Crystal record: Cs2Rb2Ag2PAs (Pm)

This crystal was modelled from Cs4Ag2PAs (Amm2) by replacing 50% of the Cs by Rb in an ordered pattern.

How was it computed?
We optimised the atoms and lattice with plane-wave HSE06 in VASP, keeping the symmetry. We then ran Hartree-Fock (VASP) on the result. For comparison we relaxed it with r2SCAN (VASP) and the machine-learned potential MACE-MPA-0.

Computing times, on virtual CPUs of a shared AMD EPYC server
Method | k-points | One run
HSE06 (VASP) | 3×3×3 | 5 min on 16 CPUs
r2SCAN (VASP) | 4×4×4 | 3.8 min on 2 CPUs
Hartree-Fock (VASP) | 2×2×2 | 3.6 min on 4 CPUs
MACE-MPA-0 | n/a | under 1 s on 1 CPU
One run is the wall time to compute the 8-atom cell from scratch, at fixed geometry with those k-points, plus any analysis of its bands, orbitals and charges, which differs between methods. Semilocal runs correct the energies, forces and stresses of HSE06 (VASP) for a coarse k-mesh, and a single run's time leaves them out.

The formation energy's elemental references include orthorhombic P. Hartree-Fock is exact exchange with no correlation, and so no screening. Hartree-Fock typically makes a semiconductor's gap 5.9 eV too wide. The HSE06 k-mesh is coarse, which can put its gap about 0.05 eV off.

Where are the atoms?
The crystal is monoclinic (Pm). Its primitive cell in extended XYZ format, in Å:
8
Lattice="0 0 6.3604 -6.8927 -0.1137 0 1.9907 -6.3187 0" pbc="T T T"
P -4.476 -5.632 3.18
As -1.91 -2.747 0
Ag -3.225 -4.212 1.624
Ag -3.225 -4.212 4.737
Rb 0.563 -5.333 0
Rb -0.002 -2.921 3.18
Cs -5.371 -1.278 0
Cs -2.982 -0.734 3.18

What does the calculation predict?
Property | Method and value
Band gap (eV) | HSE06 gives 1.74, r2SCAN gives 1.31, Hartree-Fock gives 6.77
Formation energy (eV/atom) | HSE06 gives −0.371, r2SCAN gives −0.446, MACE-MPA-0 gives −0.328
Volume per atom (Å³) | HSE06 gives 34.81, r2SCAN gives 34.15, MACE-MPA-0 gives 34.71
Bulk modulus (GPa) | MACE-MPA-0 gives 18
Harmonic-mean hole mass (m_e) | r2SCAN gives 1.61

In HSE06 the valence edge is mainly As p, P p and Ag d. HLE16 in the program VASP disagrees on the harmonic-mean hole mass, giving 3.02 m_e.

What is known of its stability?
At 0 K, MACE-MPA-0 finds no imaginary vibration in a supercell of 64 atoms.